Trigonal Cd6As3Bi from first principles

This crystal was modelled from Cd6As3Sb (R-3m; itself made from Cd3As2 by substitution) by replacing Sb by Bi.

GPAW relaxed the cell in PBEsol, with GPAW's PBE PAW data sets, plane waves to 550 eV, Gaussian smearing of 0.1 eV. A copy was also relaxed with the machine-learned potential MACE-MPA-0.

Computing times, on virtual CPUs of a shared server
Method | k-points | One run
PBEsol (GPAW) | 5×5×5 | 2.4 min on 2 CPUs
revTPSS (VASP) | 5×5×5 | not given
MACE-MPA-0 | n/a | under 1 s on 1 CPU
One run is the wall time to compute the 10-atom cell from scratch, at fixed geometry with those k-points, plus any analysis of its bands, orbitals and charges, which differs between methods.

A machine-learned potential finds that this structure, once disturbed, distorts and gains at least 76 meV per atom. The density of states is a broadened average over interpolated bands, and can be 20% or more from the value at the Fermi level itself.

data_Cd6As3Bi
_symmetry_space_group_name_H-M 'R-3m'
_symmetry_Int_Tables_number 166
_cell_length_a 9.672
_cell_length_b 9.672
_cell_length_c 9.56
_cell_angle_alpha 90
_cell_angle_beta 90
_cell_angle_gamma 120
loop_
_atom_site_label
_atom_site_fract_x
_atom_site_fract_y
_atom_site_fract_z
As1 0 0.5 0.5
Cd1 0.1518 0.3036 0.1223
Bi1 0 0 0.5

Method | Formation energy (eV/atom) | Volume per atom (Å³) | Bulk modulus (GPa) | Density of states at E_F (states/eV per atom)
PBEsol | 0.140 | 25.82 | n/a | 0.41
MACE-MPA-0 | 0.081 | 27.88 | 34 | n/a

It has no band gap in PBEsol, and the states at the Fermi level are mainly Bi p, As p and Cd s.

At 0 K, MACE-MPA-0 finds it unstable, with imaginary vibration at the zone centre (down to 53i cm⁻¹). In PBEsol it is unstable against its elements.